Relaxed structures: GaB2As2Sb

In GaB2As2Sb, every Ga atom was replaced by Al or In. Each began in the structure of GaB2As2Sb, and the atoms and the lattice relaxed within its symmetry.

GaB2As2Sb (Imm2), relaxed in LDA (SIESTA):
{"group": "Imm2", "cell": {"a": 3.607, "b": 11.158, "c": 5.233}, "sites": [["As", "4d", 0, 0.313, 0.98], ["B", "4d", 0, 0.1804, 0.2594], ["Ga", "2b", 0, 0.5, 0.2154], ["Sb", "2a", 0, 0, 0.0559]]}

AlB2As2Sb (Imm2), relaxed in PBEsol (VASP):
{"group": "Imm2", "cell": {"a": 3.502, "b": 11.474, "c": 5.263}, "sites": [["Al", "2b", 0, 0.5, 0.7993], ["As", "4d", 0, 0.3108, 0.0194], ["B", "4d", 0, 0.1827, 0.7418], ["Sb", "2a", 0, 0, 0.9283]]}

AlB2As2Sb (Imm2), relaxed in LDA (SIESTA):
{"group": "Imm2", "cell": {"a": 3.513, "b": 11.393, "c": 5.259}, "sites": [["Al", "2b", 0, 0.5, 0.2041], ["As", "4d", 0, 0.3114, 0.981], ["B", "4d", 0, 0.1816, 0.2581], ["Sb", "2a", 0, 0, 0.0678]]}

InB2As2Sb (Imm2), relaxed in PBEsol (VASP):
{"group": "Imm2", "cell": {"a": 3.379, "b": 12.114, "c": 5.421}, "sites": [["As", "4d", 0, 0.3004, 0.9722], ["B", "4d", 0, 0.1874, 0.2548], ["In", "2b", 0, 0.5, 0.1794], ["Sb", "2a", 0, 0, 0.1167]]}

InB2As2Sb (Imm2), relaxed in LDA (SIESTA):
{"group": "Imm2", "cell": {"a": 3.377, "b": 12.081, "c": 5.407}, "sites": [["As", "4d", 0, 0.3005, 0.9732], ["B", "4d", 0, 0.1865, 0.255], ["In", "2b", 0, 0.5, 0.1798], ["Sb", "2a", 0, 0, 0.1137]]}

AlB2As2Sb (Imm2), held on the lattice of GaB2As2Sb, relaxed in r2SCAN (VASP):
{"group": "Imm2", "cell": {"a": 3.639, "b": 11.203, "c": 5.261}, "sites": [["Al", "2b", 0, 0.5, 0.2151], ["As", "4d", 0, 0.3127, 0.9793], ["B", "4d", 0, 0.1817, 0.2595], ["Sb", "2a", 0, 0, 0.0572]]}

AlB2As2Sb (Imm2), held on the lattice of GaB2As2Sb, relaxed in PBEsol (VASP):
{"group": "Imm2", "cell": {"a": 3.527, "b": 11.335, "c": 5.258}, "sites": [["Al", "2b", 0, 0.5, 0.203], ["As", "4d", 0, 0.3108, 0.9795], ["B", "4d", 0, 0.1827, 0.2592], ["Sb", "2a", 0, 0, 0.0696]]}

AlB2As2Sb (Imm2), held on the lattice of GaB2As2Sb, relaxed in LDA (SIESTA):
{"group": "Imm2", "cell": {"a": 3.608, "b": 11.159, "c": 5.233}, "sites": [["Al", "2b", 0, 0.5, 0.2139], ["As", "4d", 0, 0.3121, 0.9788], ["B", "4d", 0, 0.181, 0.2594], ["Sb", "2a", 0, 0, 0.0597]]}
